Relaxed structures from a DFT study of Si on O's site in Y2O3 (Ia-3)

They can include metastable forms and reference structures, such as a clean host or a free molecule. Learned potentials proposed many of the starting structures, and made any amorphous part.

A periodic cell (O95SiY64, charge -2), relaxed in r2SCAN:
160
Lattice="-10.6087 -10.6087 0 -10.6087 0 -10.6087 0 -10.6087 -10.6087" pbc="T T T"
O -12.066 -11.986 -20.239
O -17.3 -16.964 -19.756
O -14.889 -14.412 -19.833
Y -13.624 -15.908 -18.567
Y -12.969 -10.641 -18.643
Y -15.935 -13.247 -18.235
Y -10.564 -8.004 -18.187
O -9.187 -9.664 -17.657
O -16.821 -19.852 -17.387
O -17.27 -14.854 -17.423
O -11.737 -12.187 -17.375
O -14.574 -11.656 -17.423
O -14.88 -17.419 -17.298
O -19.532 -17.244 -17.167
O -12.23 -9.321 -17.127
O -14.422 -14.535 -16.979
Y -18.372 -18.813 -16.129
Y -10.616 -10.699 -16.086
Y -13.262 -18.225 -15.919
Y -15.892 -15.895 -15.918
Y -10.613 -15.905 -15.918
Y -18.573 -13.629 -15.92
Y -13.282 -12.929 -15.932
Y -15.907 -10.611 -15.907
Y -13.099 -7.705 -15.801
Y -10.471 -5.547 -15.767
O -14.394 -19.86 -14.882
O -17.293 -17.286 -14.902
O -12.111 -14.552 -14.888
O -9.117 -11.989 -14.891
Si -9.987 -8.485 -14.873
O -14.427 -9.248 -14.843
O -11.635 -17.416 -14.551
O -16.949 -14.442 -14.536
O -14.878 -12.11 -14.542
O -12.003 -11.714 -14.476
O -6.637 -9.579 -14.466
O -14.501 -16.962 -14.429
O -19.798 -14.87 -14.392
O -9.234 -14.872 -14.423
O -11.845 -6.624 -14.293
Y -15.898 -18.586 -13.629
Y -10.612 -13.242 -13.624
Y -18.24 -16.008 -13.278
Y -12.901 -15.918 -13.273
Y -13.54 -10.601 -13.279
Y -2.984 -10.622 -13.264
Y -8.369 -10.489 -13.338
Y -12.991 -5.202 -13.225
Y -10.602 -18.576 -12.931
Y -15.899 -13.293 -12.93
Y -5.352 -13.224 -12.918
Y -10.734 -7.807 -12.548
O -11.971 -20.185 -12.125
O -9.23 -16.966 -12.131
O -14.521 -14.9 -12.098
O -17.273 -11.682 -12.129
O -6.731 -11.599 -12.139
O -11.653 -14.416 -11.997
O -20.143 -12.114 -12.007
O -9.608 -12.048 -12.013
O -12.068 -9.564 -11.952
O -14.889 -9.125 -11.98
O -4.242 -9.114 -12.007
O -6.345 -6.851 -11.98
O -9.227 -6.225 -11.927
O -11.671 -3.743 -11.949
O -12.102 -17.299 -11.676
O -17.385 -14.586 -11.668
O -6.846 -14.511 -11.656
O -14.385 -12.011 -11.673
O -3.845 -11.957 -11.641
O -9.159 -9.188 -11.574
O -12.248 -6.543 -11.463
Y -7.967 -18.23 -10.617
Y -10.608 -15.926 -10.623
Y -5.333 -15.89 -10.613
Y -13.254 -13.631 -10.597
Y -18.543 -12.962 -10.643
Y -7.997 -12.866 -10.649
Y -21.183 -10.608 -10.615
Y -15.888 -10.648 -10.642
Y -10.633 -10.614 -10.579
Y -5.35 -10.57 -10.646
Y -2.633 -8.309 -10.62
Y -7.959 -7.585 -10.561
Y -5.284 -5.333 -10.607
Y -13.292 -2.961 -10.597
Y -13.325 -8.306 -10.548
Y -10.638 -5.227 -10.528
O -9.153 -14.493 -9.627
O -17.384 -9.252 -9.626
O -12.115 -12.012 -9.536
O -6.804 -9.216 -9.54
O -14.476 -6.67 -9.543
O -3.782 -6.704 -9.546
O -9.093 -3.93 -9.534
O -9.584 -17.406 -9.283
O -16.904 -12.176 -9.276
O -6.365 -12.091 -9.258
O -1.035 -9.12 -9.279
O -14.841 -14.476 -9.219
O -3.955 -9.572 -9.162
O -11.67 -9.11 -9.186
O -9.583 -6.782 -9.179
O -9.188 -1.095 -9.177
O -11.974 -14.904 -9.107
O -9.243 -11.655 -9.097
O -14.541 -9.591 -9.109
O -6.66 -6.349 -9.085
O -12.015 -4.208 -9.065
Y -10.607 -13.293 -8.272
Y -15.919 -7.963 -8.335
Y -5.268 -7.964 -8.271
Y -10.591 -2.639 -8.318
Y -8.28 -15.853 -8.028
Y -18.154 -10.672 -8.019
Y -7.616 -10.609 -7.954
Y -12.917 -10.628 -7.937
Y -2.936 -5.368 -7.9
Y -8.289 -5.308 -7.931
Y -10.615 -7.958 -7.593
Y -5.273 -2.708 -7.614
O -14.51 -11.709 -6.803
O -9.23 -9.565 -6.798
O -11.997 -6.345 -6.803
O -6.664 -4.295 -6.781
O -9.551 -14.439 -6.671
O -11.638 -12.102 -6.673
O -6.349 -9.117 -6.676
O -1.313 -6.38 -6.706
O -9.554 -3.802 -6.679
O -4.202 -6.848 -6.643
O -6.764 -1.433 -6.362
O -6.813 -11.983 -6.349
O -12.101 -9.241 -6.33
O -9.117 -6.682 -6.326
O -3.788 -3.967 -6.338
Y -13.22 -12.961 -5.296
Y -10.602 -10.62 -5.301
Y -7.955 -8.311 -5.3
Y -5.268 -5.356 -5.289
Y -7.94 -3.005 -5.3
Y -5.28 -0.052 -5.31
O -9.107 -11.995 -4.276
O -6.813 -6.695 -4.265
O -1.45 -3.913 -4.246
O -9.562 -9.127 -3.932
O -6.341 -3.82 -3.925
O -4.23 -1.53 -3.92
O -11.971 -11.651 -3.812
O -6.687 -9.572 -3.816
O -3.979 -6.342 -3.758
Y -10.596 -13.283 -3.01
Y -5.302 -7.961 -2.99
Y -8.291 -10.63 -2.665
Y -7.612 -5.305 -2.662
O -4.005 -4.18 -1.457
O -6.353 -6.782 -1.383
O -9.098 -9.237 -1.074

A periodic cell (O95SiY64), relaxed in r2SCAN:
160
Lattice="-10.6087 -10.6087 0 -10.6087 0 -10.6087 0 -10.6087 -10.6087" pbc="T T T"
O -12.066 -12.008 -20.243
O -14.87 -14.418 -19.862
O -17.271 -16.947 -19.778
Y -12.997 -10.668 -18.675
Y -13.613 -15.908 -18.563
Y -15.921 -13.256 -18.25
Y -10.596 -7.972 -18.191
O -17.264 -14.846 -17.42
O -14.575 -11.669 -17.422
O -9.21 -9.603 -17.354
O -16.904 -19.748 -17.321
O -14.882 -17.401 -17.285
O -11.732 -12.154 -17.332
O -19.499 -17.213 -17.195
O -12.303 -9.322 -17.185
O -14.422 -14.534 -16.976
Y -18.452 -18.75 -16.043
Y -10.748 -10.67 -16.03
Y -13.271 -18.218 -15.907
Y -21.079 -15.978 -15.934
Y -15.892 -15.881 -15.909
Y -10.618 -15.897 -15.903
Y -18.544 -13.605 -15.916
Y -13.308 -12.934 -15.914
Y -15.913 -10.614 -15.912
Y -5.318 -10.621 -15.903
Si -10.453 -8.111 -15.028
O -14.446 -19.844 -14.868
O -17.341 -17.256 -14.88
O -12.117 -14.536 -14.872
O -9.152 -11.881 -14.874
O -14.426 -9.246 -14.859
O -11.649 -17.402 -14.541
O -16.948 -14.417 -14.523
O -14.885 -12.099 -14.525
O -6.772 -9.522 -14.454
O -14.525 -16.955 -14.414
O -19.807 -14.876 -14.419
O -9.234 -14.824 -14.41
O -12.025 -11.691 -14.445
O -11.577 -6.862 -14.339
Y -15.918 -18.559 -13.609
Y -10.632 -13.239 -13.603
Y -18.232 -15.941 -13.251
Y -12.918 -15.909 -13.26
Y -13.578 -10.595 -13.254
Y -2.994 -10.614 -13.264
Y -8.306 -10.596 -13.231
Y -12.9 -5.305 -13.24
Y -10.606 -18.566 -12.931
Y -15.913 -13.262 -12.906
Y -5.305 -13.262 -12.921
Y -10.643 -7.914 -12.45
O -11.985 -20.175 -12.129
O -9.233 -16.952 -12.131
O -14.536 -14.873 -12.09
O -17.287 -11.654 -12.091
O -6.713 -11.633 -12.145
O -11.663 -14.403 -11.99
O -20.155 -12.118 -11.992
O -9.577 -12.083 -11.983
O -14.882 -9.113 -11.97
O -4.266 -9.12 -12.007
O -6.339 -6.808 -11.97
O -11.641 -3.808 -11.976
O -12.035 -9.605 -11.945
O -9.204 -6.268 -11.943
O -12.109 -17.291 -11.671
O -6.792 -14.526 -11.651
O -17.405 -14.545 -11.641
O -14.413 -11.986 -11.645
O -3.832 -11.983 -11.647
O -9.099 -9.242 -11.584
O -12.17 -6.619 -11.497
Y -7.965 -18.222 -10.628
Y -15.899 -15.91 -10.596
Y -10.619 -15.926 -10.619
Y -13.267 -13.611 -10.597
Y -18.555 -12.919 -10.604
Y -7.97 -12.912 -10.62
Y -15.919 -10.618 -10.604
Y -5.327 -10.589 -10.633
Y -2.64 -8.299 -10.624
Y -13.261 -2.993 -10.622
Y -10.63 -10.662 -10.534
Y -13.316 -8.327 -10.532
Y -7.914 -7.578 -10.54
Y -10.602 -5.234 -10.523
O -9.156 -14.501 -9.626
O -17.415 -9.229 -9.569
O -3.797 -6.688 -9.555
O -12.118 -12.004 -9.52
O -6.794 -9.226 -9.546
O -14.442 -6.68 -9.541
O -9.096 -3.908 -9.514
O -9.577 -17.41 -9.279
O -6.359 -12.098 -9.258
O -1.029 -9.116 -9.277
O -14.866 -14.43 -9.212
O -16.949 -12.111 -9.219
O -3.958 -9.569 -9.171
O -11.651 -9.122 -9.183
O -9.566 -6.789 -9.183
O -11.99 -14.886 -9.112
O -9.232 -11.676 -9.084
O -14.549 -9.578 -9.082
O -6.663 -6.339 -9.075
O -11.996 -4.224 -9.078
O -9.223 -1.029 -9.114
Y -10.62 -13.288 -8.277
Y -5.278 -7.964 -8.283
Y -15.925 -7.944 -8.31
Y -10.602 -2.634 -8.299
Y -8.237 -15.842 -8.064
Y -18.211 -10.616 -7.951
Y -12.927 -10.619 -7.909
Y -7.613 -10.61 -7.947
Y -8.289 -5.295 -7.907
Y -2.976 -5.323 -7.933
Y -10.611 -7.955 -7.58
Y -5.298 -2.663 -7.594
O -14.535 -11.67 -6.766
O -9.228 -9.566 -6.788
O -11.996 -6.341 -6.79
O -1.344 -6.338 -6.76
O -6.679 -4.258 -6.76
O -9.539 -14.416 -6.683
O -11.654 -12.113 -6.662
O -6.345 -9.115 -6.676
O -4.231 -6.823 -6.665
O -9.562 -3.785 -6.659
O -6.803 -11.983 -6.355
O -12.105 -9.237 -6.313
O -9.117 -6.672 -6.313
O -3.804 -3.94 -6.338
O -6.795 -1.383 -6.34
Y -13.243 -12.952 -5.285
Y -10.602 -10.622 -5.292
Y -7.95 -8.303 -5.295
Y -2.606 -7.708 -5.319
Y -5.274 -5.32 -5.289
Y -7.959 -2.968 -5.286
O -9.106 -11.996 -4.263
O -6.782 -6.681 -4.262
O -1.449 -3.985 -4.269
O -9.563 -9.124 -3.929
O -6.344 -3.807 -3.923
O -4.258 -1.502 -3.92
O -11.982 -11.681 -3.799
O -6.681 -9.567 -3.809
O -3.876 -6.373 -3.81
Y -10.589 -13.286 -3.002
Y -5.293 -7.962 -2.998
Y -8.293 -10.618 -2.655
Y -7.613 -5.299 -2.659
O -3.914 -4.254 -1.525
O -6.344 -6.787 -1.399
O -9.105 -9.232 -1.067
Y -10.596 -10.6 -0.017
Y -5.288 -5.311 -0.028

A periodic cell (O95SiY64, charge +2), relaxed in r2SCAN:
160
Lattice="-10.6087 -10.6087 0 -10.6087 0 -10.6087 0 -10.6087 -10.6087" pbc="T T T"
O -12.058 -12.023 -20.244
O -14.873 -14.429 -19.84
O -17.287 -16.944 -19.704
Y -13.045 -10.713 -18.697
Y -13.597 -15.914 -18.554
Y -15.942 -13.283 -18.233
Y -10.745 -8.033 -18.218
O -17.308 -14.901 -17.388
O -14.592 -11.701 -17.425
O -16.862 -19.757 -17.322
O -14.867 -17.407 -17.276
O -11.715 -12.142 -17.33
O -9.215 -9.53 -17.329
O -12.4 -9.349 -17.214
O -14.423 -14.539 -16.964
O -20.052 -17.507 -16.39
Y -10.758 -10.655 -16.05
Y -7.687 -8.298 -15.959
Y -13.245 -18.219 -15.897
Y -15.87 -15.886 -15.894
Y -10.606 -15.891 -15.898
Y -18.549 -13.595 -15.889
Y -13.302 -12.929 -15.915
Y -15.918 -10.62 -15.913
Si -10.401 -7.904 -15.316
O -14.428 -19.839 -14.858
O -17.348 -17.276 -14.902
O -12.107 -14.512 -14.854
O -9.155 -11.853 -14.885
O -14.424 -9.247 -14.856
O -11.635 -17.388 -14.522
O -16.969 -14.42 -14.522
O -14.876 -12.106 -14.524
O -12.001 -11.623 -14.452
O -11.421 -6.777 -14.473
O -14.512 -16.951 -14.398
O -19.882 -14.843 -14.438
O -9.226 -14.816 -14.394
O -6.725 -9.55 -14.434
Y -15.876 -18.541 -13.582
Y -10.623 -13.23 -13.606
Y -18.249 -15.915 -13.272
Y -13.603 -10.606 -13.253
Y -12.9 -15.9 -13.248
Y -8.256 -10.66 -13.215
Y -2.991 -10.608 -13.246
Y -12.928 -5.292 -13.205
Y -10.597 -18.56 -12.913
Y -15.915 -13.259 -12.905
Y -5.291 -13.278 -12.912
Y -10.59 -7.892 -12.58
O -11.982 -20.163 -12.121
O -14.527 -14.863 -12.093
O -6.691 -11.665 -12.13
O -17.279 -11.647 -12.084
O -11.976 -9.57 -12.059
O -9.227 -16.949 -12.047
O -11.629 -14.406 -11.964
O -20.151 -12.097 -11.974
O -9.55 -12.095 -11.984
O -14.86 -9.116 -11.971
O -4.27 -9.119 -11.998
O -6.351 -6.784 -11.996
O -9.209 -6.285 -11.991
O -11.648 -3.812 -11.962
O -17.421 -14.539 -11.661
O -9.083 -9.232 -11.678
O -12.091 -17.28 -11.638
O -6.782 -14.538 -11.638
O -14.409 -11.986 -11.643
O -3.823 -11.993 -11.637
O -12.116 -6.652 -11.586
Y -7.955 -18.228 -10.58
Y -15.912 -15.9 -10.614
Y -10.627 -15.923 -10.589
Y -13.264 -13.603 -10.601
Y -18.552 -12.913 -10.6
Y -7.944 -12.925 -10.608
Y -15.906 -10.615 -10.6
Y -10.606 -10.635 -10.578
Y -5.325 -10.599 -10.624
Y -13.277 -8.322 -10.572
Y -2.659 -8.291 -10.631
Y -7.913 -7.58 -10.562
Y -15.906 -5.315 -10.606
Y -13.262 -3.004 -10.601
Y -10.592 -5.244 -10.534
O -9.086 -14.544 -9.564
O -12.09 -11.987 -9.553
O -6.812 -9.229 -9.562
O -14.412 -6.687 -9.559
O -3.812 -6.68 -9.569
O -17.39 -9.224 -9.549
O -9.097 -3.908 -9.527
O -1.059 -9.123 -9.286
O -14.874 -14.416 -9.226
O -16.954 -12.096 -9.212
O -6.353 -12.105 -9.245
O -3.971 -9.564 -9.177
O -11.627 -9.117 -9.223
O -9.555 -6.788 -9.202
O -9.551 -17.4 -9.081
O -11.981 -14.868 -9.091
O -9.226 -11.666 -9.116
O -14.512 -9.574 -9.103
O -6.669 -6.337 -9.101
O -11.985 -4.243 -9.081
O -9.224 -1.015 -9.095
Y -10.615 -13.242 -8.311
Y -15.873 -7.95 -8.315
Y -5.298 -7.962 -8.298
Y -10.592 -2.641 -8.297
Y -8.279 -15.852 -8.028
Y -18.213 -10.615 -7.956
Y -3.019 -5.303 -7.959
Y -12.898 -10.606 -7.936
Y -7.614 -10.606 -7.947
Y -8.281 -5.293 -7.916
Y -10.596 -7.95 -7.591
Y -5.3 -2.657 -7.602
O -14.519 -11.654 -6.785
O -9.222 -9.562 -6.785
O -11.98 -6.341 -6.778
O -1.404 -6.331 -6.768
O -6.67 -4.249 -6.756
O -9.534 -14.451 -6.718
O -11.63 -12.134 -6.663
O -6.34 -9.121 -6.681
O -4.269 -6.803 -6.678
O -9.549 -3.782 -6.657
O -6.815 -11.997 -6.35
O -12.096 -9.236 -6.331
O -9.108 -6.665 -6.319
O -3.793 -3.923 -6.336
O -6.786 -1.366 -6.333
Y -10.737 -15.655 -5.365
Y -2.686 -7.704 -5.365
Y -13.274 -12.893 -5.289
Y -15.871 -10.641 -5.298
Y -10.592 -10.602 -5.284
Y -7.941 -8.291 -5.293
Y -5.28 -5.301 -5.278
Y -7.952 -2.963 -5.283
O -9.108 -11.982 -4.242
O -6.772 -6.674 -4.238
O -1.56 -3.905 -4.196
O -9.55 -9.108 -3.917
O -6.343 -3.808 -3.91
O -4.262 -1.493 -3.912
O -11.983 -11.649 -3.798
O -6.67 -9.559 -3.806
O -3.844 -6.386 -3.813
Y -5.293 -7.959 -2.982
Y -10.605 -13.226 -2.947
Y -8.279 -10.596 -2.642
Y -7.617 -5.301 -2.635
O -3.918 -4.28 -1.497
O -6.352 -6.809 -1.357
O -9.099 -9.218 -1.035
Y -10.597 -10.6 -0.011

A periodic cell (O95SiY64, charge +4), relaxed in r2SCAN:
160
Lattice="-10.6087 -10.6087 0 -10.6087 0 -10.6087 0 -10.6087 -10.6087" pbc="T T T"
O -12.148 -11.987 -20.16
O -14.909 -14.434 -19.847
O -17.306 -16.953 -19.735
Y -13.636 -15.911 -18.571
Y -12.974 -10.607 -18.592
Y -15.931 -13.275 -18.214
Y -10.635 -7.939 -18.225
O -17.307 -14.868 -17.407
O -14.565 -11.659 -17.401
O -16.915 -19.717 -17.33
O -14.914 -17.387 -17.297
O -11.712 -12.159 -17.264
O -9.187 -9.519 -17.285
O -19.731 -17.274 -16.968
O -14.426 -14.523 -16.954
O -12.069 -9.288 -16.944
Y -10.564 -10.731 -16.151
Y -18.385 -18.777 -16.096
Y -13.306 -18.228 -15.918
Y -15.923 -15.879 -15.905
Y -18.598 -13.59 -15.915
Y -13.36 -12.942 -15.938
O -14.497 -19.835 -14.865
O -17.409 -17.247 -14.877
O -12.122 -14.492 -14.869
O -9.136 -11.987 -14.851
O -14.488 -9.236 -14.901
O -11.584 -6.824 -14.554
O -11.695 -17.394 -14.548
O -16.978 -14.395 -14.534
O -14.914 -12.114 -14.542
O -6.852 -9.475 -14.484
O -14.563 -16.949 -14.412
O -19.867 -14.867 -14.431
O -9.233 -14.931 -14.449
O -11.988 -11.531 -14.252
Y -10.617 -13.478 -13.66
Y -15.932 -18.525 -13.596
Y -18.228 -15.86 -13.263
Y -13.922 -10.615 -13.259
Y -8.181 -10.624 -13.26
Y -3.03 -10.608 -13.265
Si -10.991 -10.543 -13.333
Y -12.95 -5.282 -13.282
Y -12.955 -15.94 -13.248
Y -10.641 -18.571 -12.931
Y -15.969 -13.282 -12.885
Y -5.316 -13.301 -12.935
Y -10.606 -7.736 -12.855
O -10.185 -11.641 -12.333
O -11.981 -9.712 -12.266
O -12.031 -20.172 -12.1
O -9.26 -16.958 -12.105
O -14.533 -14.851 -12.094
O -6.816 -11.728 -12.064
O -17.327 -11.642 -12.094
O -9.236 -6.268 -12.084
O -11.613 -14.431 -11.988
O -20.214 -12.105 -11.972
O -14.913 -9.105 -11.987
O -4.322 -9.12 -11.992
O -6.367 -6.764 -11.996
O -11.693 -3.827 -11.984
O -9.126 -9.176 -11.756
O -12.138 -17.292 -11.656
O -6.81 -14.563 -11.653
O -3.878 -11.991 -11.664
O -12.106 -6.735 -11.669
O -17.43 -14.518 -11.633
O -14.494 -11.986 -11.622
Y -7.991 -18.231 -10.619
Y -10.636 -15.953 -10.595
Y -15.916 -15.896 -10.598
Y -13.263 -13.58 -10.611
Y -18.61 -12.91 -10.606
Y -15.988 -10.617 -10.573
Y -5.311 -10.591 -10.6
Y -0.04 -10.6 -10.613
Y -13.356 -8.278 -10.592
Y -2.682 -8.297 -10.615
Y -7.944 -7.574 -10.605
Y -10.637 -5.263 -10.571
Y -13.301 -2.988 -10.613
Y -7.829 -13.015 -10.475
Y -10.562 -10.501 -10.383
O -9.133 -14.54 -9.577
O -12.075 -11.928 -9.574
O -6.842 -9.238 -9.592
O -14.423 -6.687 -9.588
O -3.835 -6.679 -9.565
O -9.155 -3.918 -9.555
O -17.446 -9.228 -9.548
O -11.716 -9.051 -9.265
O -9.58 -17.415 -9.221
O -14.867 -14.397 -9.237
O -17.004 -12.1 -9.215
O -6.335 -12.12 -9.22
O -9.196 -11.687 -9.209
O -1.083 -9.11 -9.215
O -9.592 -6.807 -9.245
O -12.002 -14.849 -9.119
O -14.564 -9.556 -9.133
O -3.97 -9.574 -9.121
O -6.701 -6.339 -9.119
O -12.028 -4.262 -9.117
O -9.283 -1.02 -9.063
Y -10.641 -13.274 -8.301
Y -15.923 -7.936 -8.331
Y -5.327 -7.94 -8.303
Y -10.645 -2.674 -8.314
Y -8.31 -15.904 -7.969
Y -18.232 -10.629 -7.969
Y -8.319 -5.305 -7.96
Y -3.008 -5.305 -7.961
Y -12.975 -10.607 -7.937
Y -7.626 -10.588 -7.949
Y -10.647 -7.934 -7.607
Y -5.323 -2.669 -7.62
O -9.282 -9.583 -6.851
O -14.576 -11.645 -6.797
O -1.391 -6.371 -6.802
O -12.031 -6.345 -6.804
O -6.702 -4.268 -6.802
O -9.58 -14.409 -6.703
O -11.693 -12.106 -6.7
O -6.394 -9.114 -6.705
O -4.26 -6.821 -6.685
O -9.594 -3.803 -6.679
O -6.834 -11.986 -6.375
O -12.148 -9.228 -6.366
O -9.157 -6.687 -6.364
O -3.834 -3.93 -6.356
O -6.832 -1.373 -6.338
Y -10.627 -15.875 -5.332
Y -13.288 -12.923 -5.306
Y -10.648 -10.614 -5.307
Y -5.377 -10.599 -5.347
Y -8.001 -8.304 -5.314
Y -2.657 -7.641 -5.311
Y -10.642 -5.342 -5.347
Y -5.307 -5.319 -5.323
Y -7.947 -3.028 -5.325
Y -5.312 -0.024 -5.321
O -9.156 -11.985 -4.264
O -6.818 -6.695 -4.286
O -1.527 -3.937 -4.267
O -9.603 -9.112 -3.947
O -6.367 -3.836 -3.928
O -4.318 -1.489 -3.929
O -12.03 -11.658 -3.818
O -6.716 -9.572 -3.826
O -3.915 -6.368 -3.829
Y -10.639 -13.256 -2.992
Y -5.358 -7.934 -3.033
Y -8.339 -10.608 -2.656
Y -7.622 -5.348 -2.661
O -3.949 -4.273 -1.514
O -6.369 -6.814 -1.388
O -9.157 -9.231 -1.048
Y -5.322 -5.324 -0.017

A periodic cell (O95SiY64, charge -1, atomic moments summing to 0.6 μB), relaxed in r2SCAN:
160
Lattice="-10.6087 -10.6087 0 -10.6087 0 -10.6087 0 -10.6087 -10.6087" pbc="T T T"
O -12.061 -11.997 -20.239
O -14.872 -14.414 -19.85
O -17.281 -16.952 -19.771
Y -12.978 -10.65 -18.66
Y -13.614 -15.906 -18.557
Y -15.919 -13.251 -18.241
Y -10.583 -7.975 -18.199
O -9.212 -9.622 -17.516
O -17.265 -14.847 -17.422
O -14.567 -11.66 -17.42
O -16.889 -19.782 -17.333
O -14.877 -17.407 -17.285
O -11.719 -12.145 -17.34
O -19.517 -17.229 -17.193
O -12.272 -9.303 -17.168
O -14.421 -14.532 -16.97
Y -10.684 -10.633 -16.03
Y -7.87 -8.196 -16.048
Y -13.267 -18.217 -15.906
Y -15.901 -15.896 -15.911
Y -10.612 -15.896 -15.903
Y -18.551 -13.611 -15.915
Y -13.283 -12.923 -15.921
Y -15.902 -10.609 -15.905
Y -10.459 -5.438 -15.872
O -14.427 -19.847 -14.873
O -17.331 -17.276 -14.886
O -12.11 -14.539 -14.875
O -9.136 -11.928 -14.874
O -14.423 -9.242 -14.851
Si -10.322 -8.203 -14.919
O -11.642 -17.404 -14.541
O -16.949 -14.43 -14.526
O -14.872 -12.098 -14.528
O -12.008 -11.692 -14.451
O -14.516 -16.955 -14.416
O -19.8 -14.863 -14.406
O -9.229 -14.843 -14.409
O -6.718 -9.544 -14.444
O -11.663 -6.783 -14.323
Y -15.914 -18.567 -13.619
Y -10.62 -13.235 -13.613
Y -18.244 -15.976 -13.263
Y -12.91 -15.909 -13.263
Y -13.547 -10.585 -13.263
Y -2.991 -10.612 -13.264
Y -8.342 -10.547 -13.274
Y -12.919 -5.279 -13.236
Y -10.602 -18.567 -12.93
Y -15.903 -13.274 -12.919
Y -5.321 -13.244 -12.916
Y -10.672 -7.872 -12.423
O -11.977 -20.176 -12.13
O -9.228 -16.955 -12.131
O -14.527 -14.88 -12.089
O -17.276 -11.666 -12.105
O -6.725 -11.612 -12.145
O -11.658 -14.403 -11.992
O -20.147 -12.114 -11.998
O -9.594 -12.063 -11.989
O -14.879 -9.113 -11.968
O -4.256 -9.115 -12.007
O -6.339 -6.825 -11.969
O -11.645 -3.785 -11.962
O -12.047 -9.594 -11.918
O -9.205 -6.243 -11.909
O -12.103 -17.291 -11.672
O -17.394 -14.562 -11.653
O -14.396 -11.992 -11.656
O -6.808 -14.518 -11.649
O -3.836 -11.971 -11.643
O -9.115 -9.223 -11.564
O -12.207 -6.58 -11.464
Y -7.96 -18.223 -10.625
Y -15.892 -15.921 -10.599
Y -10.613 -15.92 -10.622
Y -13.259 -13.617 -10.594
Y -18.547 -12.935 -10.618
Y -7.979 -12.89 -10.632
Y -21.193 -10.601 -10.621
Y -15.905 -10.627 -10.619
Y -5.335 -10.578 -10.638
Y -2.637 -8.301 -10.625
Y -13.267 -2.979 -10.614
Y -10.63 -10.65 -10.535
Y -13.325 -8.319 -10.52
Y -7.92 -7.576 -10.533
Y -10.611 -5.22 -10.508
O -9.153 -14.495 -9.624
O -17.4 -9.236 -9.589
O -12.117 -12.008 -9.514
O -6.791 -9.22 -9.536
O -14.459 -6.676 -9.531
O -3.786 -6.692 -9.548
O -9.087 -3.911 -9.51
O -9.578 -17.405 -9.289
O -6.36 -12.092 -9.257
O -1.031 -9.113 -9.284
O -14.854 -14.444 -9.212
O -16.925 -12.135 -9.241
O -3.953 -9.567 -9.168
O -11.657 -9.116 -9.17
O -9.569 -6.785 -9.169
O -11.981 -14.892 -9.108
O -9.232 -11.671 -9.078
O -14.55 -9.584 -9.08
O -6.655 -6.338 -9.072
O -11.999 -4.207 -9.062
O -9.204 -1.054 -9.145
Y -10.612 -13.293 -8.266
Y -5.267 -7.962 -8.271
Y -15.931 -7.949 -8.305
Y -10.591 -2.622 -8.292
Y -8.251 -15.849 -8.049
Y -18.192 -10.633 -7.976
Y -12.922 -10.621 -7.908
Y -7.609 -10.605 -7.944
Y -8.284 -5.297 -7.906
Y -2.957 -5.338 -7.915
Y -10.608 -7.955 -7.573
Y -5.287 -2.677 -7.596
O -14.525 -11.683 -6.772
O -9.224 -9.565 -6.785
O -11.992 -6.341 -6.79
O -6.668 -4.269 -6.762
O -9.54 -14.43 -6.672
O -11.647 -12.11 -6.658
O -6.34 -9.114 -6.671
O -4.212 -6.831 -6.652
O -1.329 -6.346 -6.74
O -9.552 -3.789 -6.659
O -6.799 -11.98 -6.35
O -12.101 -9.238 -6.309
O -9.112 -6.673 -6.308
O -3.793 -3.946 -6.335
O -6.783 -1.4 -6.347
Y -13.233 -12.956 -5.28
Y -10.599 -10.62 -5.289
Y -7.945 -8.304 -5.292
Y -2.544 -7.705 -5.263
Y -5.263 -5.332 -5.287
Y -7.949 -2.976 -5.283
Y -5.31 -0.019 -5.296
O -9.103 -11.991 -4.266
O -6.783 -6.685 -4.261
O -1.445 -3.962 -4.257
O -9.558 -9.123 -3.927
O -6.337 -3.813 -3.919
O -4.248 -1.508 -3.917
O -11.977 -11.67 -3.798
O -6.678 -9.567 -3.807
O -3.903 -6.361 -3.789
Y -10.589 -13.285 -3.002
Y -5.288 -7.96 -2.993
Y -8.288 -10.62 -2.656
Y -7.606 -5.302 -2.659
O -3.939 -4.228 -1.503
O -6.341 -6.783 -1.392
O -9.1 -9.232 -1.068
Y -5.299 -5.3 -0.017
